Crystal record: MgGdPd4In2 (R-3m)

This crystal was derived from MgLaPd4In2 (R-3m) by replacing La by Gd.

Method
The geometry is from PBEsol (VASP, 500 eV cutoff) under symmetry constraints. Values from the machine-learned potential MACE-MPA-0 and r2SCAN (VASP) follow a separate relaxation.

Computing times, on virtual CPUs of a shared Intel Xeon server
Method | k-points | One run
PBEsol (VASP) | 9×9×9 | 5.7 min on 16 CPUs
r2SCAN (VASP) | 9×9×9 | 18 min on 16 CPUs
mBEEF (VASP) | 9×9×9 | 32 min on 6 CPUs
MACE-MPA-0 | n/a | under 1 s on 1 CPU
One run is the wall time to compute the 8-atom cell from scratch, at fixed geometry with those k-points, plus any analysis of its bands, orbitals and charges, which differs between methods.

PBEsol: Without U the 4f levels lie too near the Fermi level. r2SCAN: Without U the 4f levels lie too near the Fermi level. The density of states is a broadened average over interpolated bands, and can be 20% or more from the value at the Fermi level itself. The spins were started parallel, and another order may lie lower.

Structure
The crystal is trigonal (R-3m). Its primitive cell in JSON:
{"lattice_angstrom": [[4.6483, 0.0, 0.0], [-2.3242, -4.0256, 0.0], [0.0, 2.6837, -7.5769]], "species": ["Mg", "Pd", "Pd", "Pd", "Pd", "In", "In", "Gd"], "fractional": [[0.5, 0.0, 0.5], [0.8733, 0.7465, 0.6198], [0.1267, 0.2535, 0.3802], [0.6185, 0.2369, 0.8554], [0.3815, 0.7631, 0.1446], [0.752, 0.5041, 0.2561], [0.248, 0.4959, 0.7439], [0.0, 0.0, 0.0]]}

Properties
Property | PBEsol | MACE-MPA-0 | r2SCAN
Formation energy (eV/atom) | −0.718 | −0.712 | −0.741
Spin moment per atom (μB) | 0.88 | n/a | 0.89
Volume per atom (Å³) | 17.72 | 18.60 | 18.18
Bulk modulus (GPa) | n/a | 97 | n/a
Density of states at E_F (states/eV per atom) | 0.39 | n/a | 0.37

It has no band gap in PBEsol.

Stability
At 0 K, MACE-MPA-0 finds a vibration that is very soft or unstable.